Crystal record: La2Y3ScTe6 (C2/m)

The starting structure is a calculated one from the Alexandria database (agm004600994).

How was it computed?
PBEsol: plane-wave DFT (our DFT code), gave the structure
PET-MAD-S 1.6: machine-learned potential, relaxed for itself
r2SCAN: meta-GGA DFT (our DFT code), relaxed for itself
HSE03: hybrid DFT (our DFT code), relaxed for itself

Computing times, on virtual CPUs of a shared AMD EPYC server
Method | k-points | One run
PBEsol (our DFT code) | 7×4×7 | 68 s on 2 CPUs
r2SCAN (our DFT code) | 7×4×7 | 64 s on 2 CPUs
HSE03 (our DFT code) | 7×4×7 | 58 s on 16 CPUs
HSE06 (our DFT code) | 7×4×7 | 62 s on 16 CPUs
PET-MAD-S 1.6 | n/a | under 1 s on 1 CPU
One run is the wall time to compute the 12-atom cell from scratch, at fixed geometry with those k-points, plus any analysis of its bands, orbitals and charges, which differs between methods.

HSE03 tends to make a metal's bands too wide and its moments too large, so a GGA is often nearer to measurement. HSE03 is the screened hybrid HSE with about the range that was first printed for it, which is shorter than HSE06's. The density of states is a broadened average over interpolated bands, and can be 20% or more from the value at the Fermi level itself.

Where are the atoms?
Monoclinic, C2/m (No. 12), with a = 18.940 Å, b = 4.309 Å, c = 8.760 Å, β = 103.3°
Sc 2c (0, 0, 1/2)
Y 2a (0, 0, 0), 4i (0.3247, 0, 0.662)
Te 4i (0.1587, 0, 0.568), 4i (0.1624, 0, 0.093), 4i (0.5070, 0, 0.263)
La 4i (0.3334, 0, 0.166)

What does the calculation predict?
Formation energy (eV/atom): PBEsol gives −1.403, PET-MAD-S 1.6 gives −1.595, r2SCAN gives −1.579
Bulk modulus (GPa): PBEsol gives 66, PET-MAD-S 1.6 gives 60, r2SCAN gives 62
Density of states within 0.4 eV of E_F (states/eV per atom): PBEsol gives 0.69, r2SCAN gives 0.70, HSE03 gives 0.58
Shear modulus (GPa): PBEsol gives 24, PET-MAD-S 1.6 gives 23, r2SCAN gives 24

MS-B86bl in the program VASP has no result, as it failed a test of convergence.

What is known of its stability?
At 0 K, PBEsol finds no imaginary vibration at the zone centre, though PET-MAD-S 1.6 finds a vibration that is very soft or unstable.